Relaxed structures: TiTa2Ru5Al2

Films of TiTa2Ru5Al2 were cut with (110) or (101) faces. Each has the bulk's composition, and bare surfaces. Indices refer to the conventional cell of the ordered crystal (P4/mmm). The in-plane lattice was held at the bulk's, and all atoms relaxed.

The (110) surface of TiTa2Ru5Al2 (P4/mmm), 8.7 Å film, relaxed in r2SCAN:
40
Lattice="15.2365 0 0 0 4.3715 0 0 0 19.525" pbc="T T F"
Ti 0 0 6.415
Ta 3.185 0 6.427
Ta 12.052 0 6.427
Al 6.187 0 6.523
Al 9.05 0 6.523
Ru 1.551 2.186 6.618
Ru 4.675 2.186 6.613
Ru 7.618 2.186 6.592
Ru 10.561 2.186 6.613
Ru 13.685 2.186 6.618
Ru 1.521 0 8.65
Ru 13.715 0 8.65
Ti 0 2.186 8.62
Ta 3.139 2.186 8.621
Ta 12.098 2.186 8.621
Ru 4.596 0 8.684
Ru 7.618 0 8.704
Ru 10.64 0 8.684
Al 6.215 2.186 8.703
Al 9.021 2.186 8.703
Al 6.215 0 10.822
Al 9.021 0 10.822
Ru 4.596 2.186 10.841
Ru 7.618 2.186 10.821
Ru 10.64 2.186 10.841
Ti 0 0 10.905
Ta 3.139 0 10.904
Ta 12.098 0 10.904
Ru 1.521 2.186 10.875
Ru 13.715 2.186 10.875
Ru 1.551 0 12.907
Ru 4.675 0 12.912
Ru 7.618 0 12.933
Ru 10.561 0 12.912
Ru 13.685 0 12.907
Al 6.187 2.186 13.002
Al 9.05 2.186 13.002
Ti 0 2.186 13.11
Ta 3.185 2.186 13.098
Ta 12.052 2.186 13.098

The (110) surface of TiTa2Ru5Al2 (P4/mmm), 8.7 Å film, relaxed in PBEsol:
40
Lattice="15.1734 0 0 0 4.35 0 0 0 19.525" pbc="T T F"
Ti 0 0 6.445
Ta 3.173 0 6.441
Ta 12 0 6.441
Al 6.157 0 6.499
Al 9.016 0 6.499
Ru 1.541 2.175 6.633
Ru 4.657 2.175 6.625
Ru 7.587 2.175 6.605
Ru 10.517 2.175 6.625
Ru 13.633 2.175 6.633
Ti 0 2.175 8.63
Ta 3.122 2.175 8.629
Ta 12.051 2.175 8.629
Ru 1.51 0 8.656
Ru 4.579 0 8.684
Ru 7.587 0 8.702
Ru 10.595 0 8.684
Ru 13.664 0 8.656
Al 6.183 2.175 8.71
Al 8.99 2.175 8.71
Al 6.183 0 10.815
Al 8.99 0 10.815
Ru 4.579 2.175 10.841
Ru 7.587 2.175 10.823
Ru 10.595 2.175 10.841
Ti 0 0 10.895
Ta 3.122 0 10.896
Ta 12.051 0 10.896
Ru 1.51 2.175 10.869
Ru 13.664 2.175 10.869
Ru 1.541 0 12.892
Ru 4.657 0 12.9
Ru 7.587 0 12.92
Ru 10.517 0 12.9
Ru 13.633 0 12.892
Al 6.157 2.175 13.026
Al 9.016 2.175 13.026
Ti 0 2.175 13.08
Ta 3.173 2.175 13.084
Ta 12 2.175 13.084

The (101) surface of TiTa2Ru5Al2 (P4/mmm), 12.1 Å film, relaxed in r2SCAN:
40
Lattice="15.5469 0 0 0 3.0911 0 0 0 24.5105" pbc="T T F"
Ru 1.399 0 6.689
Al 8.945 1.546 6.795
Ta 12.181 1.546 7.164
Ru 4.683 0 7.356
Ti 15.304 1.546 7.627
Ru 7.386 0 7.845
Ta 2.891 1.546 8.16
Ru 10.417 0 8.26
Ru 13.409 0 8.882
Al 5.756 1.546 9.112
Ru 0.875 0 9.501
Al 8.507 1.546 9.571
Ru 3.901 0 10.182
Ta 11.55 1.546 10.154
Ti 14.629 1.546 10.706
Ru 6.873 0 10.798
Ru 9.801 0 11.335
Ta 2.152 1.546 11.293
Ru 12.828 0 11.975
Al 5.165 1.546 11.961
Ru 0.264 0 12.535
Al 7.927 1.546 12.55
Ru 3.291 0 13.175
Ta 10.94 1.546 13.218
Ru 6.219 0 13.712
Ti 14.011 1.546 13.805
Ru 9.191 0 14.329
Ta 1.542 1.546 14.357
Al 4.586 1.546 14.939
Ru 12.218 0 15.009
Al 7.336 1.546 15.399
Ru 15.23 0 15.629
Ru 2.675 0 16.25
Ta 10.201 1.546 16.35
Ru 5.706 0 16.665
Ti 13.335 1.546 16.884
Ru 8.409 0 17.155
Ta 0.911 1.546 17.346
Al 4.147 1.546 17.716
Ru 11.693 0 17.822

The (101) surface of TiTa2Ru5Al2 (P4/mmm), 12.1 Å film, relaxed in PBEsol:
40
Lattice="15.482 0 0 0 3.0759 0 0 0 24.5105" pbc="T T F"
Ru 1.388 0 6.722
Al 8.916 1.538 6.782
Ta 12.115 1.538 7.205
Ru 4.664 0 7.373
Ti 15.228 1.538 7.649
Ru 7.362 0 7.858
Ta 2.873 1.538 8.179
Ru 10.367 0 8.285
Ru 13.366 0 8.902
Al 5.732 1.538 9.113
Ru 0.863 0 9.507
Al 8.482 1.538 9.584
Ru 3.884 0 10.188
Ta 11.512 1.538 10.171
Ti 14.568 1.538 10.715
Ru 6.845 0 10.804
Ru 9.756 0 11.345
Ta 2.135 1.538 11.293
Ru 12.783 0 11.983
Al 5.134 1.538 11.959
Ru 0.255 0 12.527
Al 7.904 1.538 12.551
Ru 3.282 0 13.166
Ta 10.903 1.538 13.218
Ru 6.193 0 13.706
Ti 13.952 1.538 13.796
Ru 9.153 0 14.323
Ta 1.526 1.538 14.34
Al 4.556 1.538 14.927
Ru 12.175 0 15.003
Al 7.306 1.538 15.397
Ru 15.154 0 15.609
Ru 2.671 0 16.225
Ta 10.164 1.538 16.331
Ru 5.676 0 16.653
Ti 13.291 1.538 16.862
Ru 8.374 0 17.138
Ta 0.922 1.538 17.306
Al 4.122 1.538 17.729
Ru 11.649 0 17.789
